Crystal record: BaLa2Ru6Sb6 (Fmmm)

BaLa2Ru6Sb6 was built from BaPd2Sb2 (I4/mmm) by replacing Pd by Ru, then replacing 66.7% of the Ba by La in an ordered pattern.

Method
Structure relaxed by r2SCAN in the program VASP. Relaxed separately: PBEsol (Quantum ESPRESSO) and the machine-learned potential PET-OMAD-S.

Computing times, on virtual CPUs of a shared Intel Xeon server
Method | k-points | One run
r2SCAN (VASP) | 6×6×6 | not given
PBEsol (Quantum ESPRESSO) | 6×6×6 | 4.8 min on 16 CPUs
PET-OMAD-S | n/a | under 1 s on 1 CPU
One run is the wall time to compute the 15-atom cell from scratch, at fixed geometry with those k-points, plus any analysis of its bands, orbitals and charges, which differs between methods.

The density of states is a broadened average over interpolated bands, and can be 20% or more from the value at the Fermi level itself.

Properties
Method | Formation energy (eV/atom) | Volume per atom (Å³) | Bulk modulus (GPa) | Density of states within 0.4 eV of E_F (states/eV per atom)
r2SCAN | −0.565 | 22.60 | n/a | 0.48
PBEsol | −0.443 | 21.99 | n/a | 0.53
PET-OMAD-S | −0.432 | 21.97 | 101 | n/a

It has no band gap in r2SCAN, and the states at the Fermi level are mainly Ru d.

Stability
At 0 K, PET-OMAD-S finds no imaginary vibration in a supercell of 60 atoms. Its r2SCAN energy of mixing from BaRu2Sb2 and LaRu2Sb2 in the I4/mmm structure is +19 meV/atom.

Structure
The crystal is orthorhombic, Fmmm (No. 69), with a = 6.325 Å, b = 11.289 Å, c = 18.989 Å. Its sites are Ru 16j (1/4, 1/4, 0.0855), 8f (1/4, 1/4, 1/4); Sb 8h (0, 0.3612, 0), 16m (0, 0.1343, 0.1679); Ba 4a (0, 0, 0); La 8i (0, 0, 0.3325).